Crystal record: W2Re2S7Te (Pm)

The starting structure is that of WS2 (P6_3/mmc), with 1/8 of the S replaced by Te and 1/2 of the W replaced by Re in one ordered arrangement.

How was it computed?
The geometry is from r2SCAN+D3(BJ) (our DFT code, 500 eV cutoff) under symmetry constraints. Values from the hybrid HSE06+D3(BJ) (our DFT code) follow a separate relaxation.

Computing times, on virtual CPUs of a shared AMD EPYC server
Method | k-points | One run
r2SCAN+D3(BJ) (our DFT code) | 5×9×2 | 72 s on 1 CPU
r2SCAN+rVV10 (VASP) | 5×9×2 | not given
HISS (our DFT code) | 3×5×1 | 93 s on 1 CPU
HSE06+D3(BJ) (our DFT code) | 5×9×2 | 1.7 min on 4 CPUs
One run is the wall time to compute the 12-atom cell from scratch, at fixed geometry with those k-points, plus any analysis of its bands, orbitals and charges, which differs between methods.

The formation energy's elemental references include the S8 molecule. HSE06+D3(BJ) (our DFT code): In tests on layered crystals, this functional made a layer's own lattice about 1% too small, and put the layers about 3% too close. HSE06+D3(BJ) tends to make a metal's bands too wide and its moments too large, so a GGA is often nearer to measurement. The density of states is a broadened average over interpolated bands, and can be 20% or more from the value at the Fermi level itself.

Where are the atoms?
The crystal is monoclinic, Pm (No. 6), with a = 5.511 Å, b = 3.201 Å, c = 12.677 Å, β = 90.2°. Its sites are S 1a (0.325, 0, 0.6106), 1b (0.165, 1/2, 0.1379), 1a (0.333, 0, 0.8668), 1b (0.166, 1/2, 0.3727), 1b (0.840, 1/2, 0.6243), 1a (0.663, 0, 0.1302), 1a (0.667, 0, 0.3810); Te 1b (0.842, 1/2, 0.8902); W 1b (0.815, 1/2, 0.2555), 1a (0.645, 0, 0.7373); Re 1a (0.348, 0, 0.2556), 1b (0.192, 1/2, 0.7380).

What does the calculation predict?
Property | Method and value
Formation energy (eV/atom) | r2SCAN+D3(BJ) gives −0.597, HSE06+D3(BJ) gives −0.611
Volume per atom (Å³) | r2SCAN+D3(BJ) gives 18.64, HSE06+D3(BJ) gives 17.23
Bulk modulus (GPa) | r2SCAN+D3(BJ) gives 49
Density of states within 0.4 eV of E_F (states/eV per atom) | r2SCAN+D3(BJ) gives 0.44, HSE06+D3(BJ) gives 0.34

It has no band gap in r2SCAN+D3(BJ), and the states at the Fermi level are mainly Re d and W d. It has none in HSE06+D3(BJ) either. Local-orbital LDA in the program SIESTA disagrees on the formation energy, giving −0.764 eV/atom.

What is known of its stability?
At 0 K, rVV10 in our DFT code finds no imaginary vibration at the zone centre.